Relaxed structures: MoCoGa

Films of MoCoGa with (110) faces were cut to different thicknesses. Each has the bulk's composition, and bare surfaces. The in-plane lattice was held at the bulk's, and all atoms relaxed.

MoCoGa (F-43m), relaxed in PBEsol:
{"group": "F-43m", "cell": {"a": 5.558}, "sites": [["Co", "4c", 0.25, 0.25, 0.25], ["Ga", "4b", 0, 0, 0.5], ["Mo", "4a", 0, 0, 0]]}

The (110) surface of MoCoGa (F-43m), 5.9 Å film, relaxed in r2SCAN:
9
Lattice="5.5812 0 0 0 3.9465 0 0 0 16.9382" pbc="T T F"
Ga 0.005 1.973 6.458
Co 4.143 0 6.597
Mo 2.84 1.973 6.583
Ga 2.753 0 8.469
Mo 5.566 0 8.469
Co 1.423 1.973 8.469
Co 4.143 0 10.342
Mo 2.84 1.973 10.355
Ga 0.005 1.973 10.48

The (110) surface of MoCoGa (F-43m), 5.9 Å film, relaxed in PBEsol:
9
Lattice="5.5579 0 0 0 3.93 0 0 0 16.9382" pbc="T T F"
Ga 0.015 1.965 6.453
Co 4.122 0 6.596
Mo 2.827 1.965 6.598
Ga 2.74 0 8.469
Mo 5.542 0 8.469
Co 1.41 1.965 8.469
Co 4.122 0 10.342
Mo 2.827 1.965 10.34
Ga 0.015 1.965 10.485

The (110) surface of MoCoGa (F-43m), 5.9 Å film, relaxed in r2SCAN+rVV10:
9
Lattice="5.5664 0 0 0 3.936 0 0 0 16.9382" pbc="T T F"
Ga 0.009 1.968 6.459
Co 4.131 0 6.594
Mo 2.827 1.968 6.584
Ga 2.751 0 8.469
Mo 5.553 0 8.469
Co 1.42 1.968 8.469
Co 4.131 0 10.344
Mo 2.827 1.968 10.355
Ga 0.009 1.968 10.48

The (110) surface of MoCoGa (F-43m), 7.9 Å film, relaxed in r2SCAN:
12
Lattice="5.5812 0 0 0 3.9465 0 0 0 18.9073" pbc="T T F"
Ga 5.568 1.973 6.427
Co 4.145 0 6.612
Mo 2.806 1.973 6.591
Mo 0.01 0 8.407
Co 1.422 1.973 8.431
Ga 2.792 0 8.528
Ga 0.002 1.973 10.379
Co 4.213 0 10.476
Mo 2.801 1.973 10.501
Mo 0.016 0 12.316
Co 1.354 1.973 12.295
Ga 2.777 0 12.48

The (110) surface of MoCoGa (F-43m), 7.9 Å film, relaxed in PBEsol:
12
Lattice="5.5579 0 0 0 3.93 0 0 0 18.9073" pbc="T T F"
Ga 0.001 1.965 6.424
Co 4.12 0 6.61
Mo 2.797 1.965 6.61
Mo 0.009 0 8.409
Co 1.412 1.965 8.441
Ga 2.777 0 8.534
Ga 5.556 1.965 10.373
Co 4.191 0 10.467
Mo 2.788 1.965 10.498
Mo 0.018 0 12.297
Co 1.341 1.965 12.297
Ga 2.78 0 12.483

The (110) surface of MoCoGa (F-43m), 7.9 Å film, relaxed in r2SCAN+rVV10:
12
Lattice="5.5664 0 0 0 3.936 0 0 0 18.9073" pbc="T T F"
Ga 5.558 1.968 6.428
Co 4.133 0 6.611
Mo 2.794 1.968 6.595
Mo 0.01 0 8.408
Co 1.418 1.968 8.435
Ga 2.787 0 8.53
Ga 0.004 1.968 10.377
Co 4.201 0 10.472
Mo 2.794 1.968 10.499
Mo 0.01 0 12.312
Co 1.349 1.968 12.296
Ga 2.774 0 12.479

The (110) surface of MoCoGa (F-43m), 9.8 Å film, relaxed in r2SCAN:
15
Lattice="5.5812 0 0 0 3.9465 0 0 0 20.8763" pbc="T T F"
Ga 5.565 1.973 6.44
Co 4.145 0 6.593
Mo 2.804 1.973 6.585
Mo 5.578 0 8.425
Co 1.421 1.973 8.45
Ga 2.782 0 8.496
Co 4.192 0 10.438
Ga 0.022 1.973 10.438
Mo 2.822 1.973 10.438
Ga 2.782 0 12.38
Co 1.421 1.973 12.427
Mo 5.578 0 12.451
Co 4.145 0 14.283
Mo 2.804 1.973 14.291
Ga 5.565 1.973 14.436

The (110) surface of MoCoGa (F-43m), 9.8 Å film, relaxed in PBEsol:
15
Lattice="5.5579 0 0 0 3.93 0 0 0 20.8763" pbc="T T F"
Ga 5.555 1.965 6.442
Co 4.123 0 6.598
Mo 2.795 1.965 6.606
Mo 5.554 0 8.432
Ga 2.768 0 8.506
Co 1.41 1.965 8.461
Co 4.173 0 10.438
Ga 0.019 1.965 10.438
Mo 2.807 1.965 10.438
Ga 2.768 0 12.371
Mo 5.554 0 12.445
Co 1.41 1.965 12.415
Co 4.123 0 14.279
Mo 2.795 1.965 14.271
Ga 5.555 1.965 14.434

The (110) surface of MoCoGa (F-43m), 9.8 Å film, relaxed in r2SCAN+rVV10:
15
Lattice="5.5664 0 0 0 3.936 0 0 0 20.8763" pbc="T T F"
Ga 5.552 1.968 6.445
Co 4.133 0 6.596
Mo 2.793 1.968 6.589
Mo 5.565 0 8.43
Ga 2.776 0 8.5
Co 1.417 1.968 8.455
Co 4.181 0 10.438
Ga 0.022 1.968 10.438
Mo 2.814 1.968 10.438
Ga 2.776 0 12.377
Mo 5.565 0 12.447
Co 1.417 1.968 12.421
Co 4.133 0 14.281
Mo 2.793 1.968 14.288
Ga 5.552 1.968 14.432

The (110) surface of MoCoGa (F-43m), 11.8 Å film, relaxed in r2SCAN:
18
Lattice="5.5812 0 0 0 3.9465 0 0 0 22.8454" pbc="T T F"
Ga 5.558 1.973 6.432
Co 4.142 0 6.601
Mo 2.807 1.973 6.577
Mo 5.579 0 8.417
Co 1.42 1.973 8.433
Ga 2.782 0 8.506
Ga 0.013 1.973 10.408
Co 4.194 0 10.457
Mo 2.806 1.973 10.451
Mo 0.016 0 12.394
Ga 2.804 0 12.438
Co 1.403 1.973 12.388
Ga 5.573 1.973 14.34
Co 4.21 0 14.412
Mo 2.788 1.973 14.429
Co 1.352 1.973 16.244
Mo 0.016 0 16.268
Ga 2.768 0 16.413

The (110) surface of MoCoGa (F-43m), 11.8 Å film, relaxed in PBEsol:
18
Lattice="5.5579 0 0 0 3.93 0 0 0 22.8454" pbc="T T F"
Ga 5.552 1.965 6.434
Co 4.121 0 6.612
Mo 2.796 1.965 6.608
Mo 5.554 0 8.427
Ga 2.769 0 8.52
Co 1.409 1.965 8.452
Ga 0.01 1.965 10.412
Co 4.174 0 10.461
Mo 2.793 1.965 10.455
Mo 0.014 0 12.39
Ga 2.788 0 12.433
Co 1.395 1.965 12.384
Ga 5.548 1.965 14.325
Co 4.188 0 14.393
Mo 2.776 1.965 14.418
Mo 0.017 0 16.238
Co 1.342 1.965 16.233
Ga 2.774 0 16.411

The (110) surface of MoCoGa (F-43m), 11.8 Å film, relaxed in r2SCAN+rVV10:
18
Lattice="5.5664 0 0 0 3.936 0 0 0 22.8454" pbc="T T F"
Ga 5.547 1.968 6.44
Co 4.131 0 6.606
Mo 2.794 1.968 6.587
Mo 5.565 0 8.424
Co 1.416 1.968 8.443
Ga 2.777 0 8.512
Ga 0.013 1.968 10.411
Co 4.183 0 10.459
Mo 2.799 1.968 10.454
Mo 0.016 0 12.391
Ga 2.797 0 12.435
Co 1.399 1.968 12.387
Ga 5.56 1.968 14.333
Co 4.199 0 14.403
Mo 2.781 1.968 14.421
Co 1.348 1.968 16.239
Mo 0.011 0 16.259
Ga 2.763 0 16.405
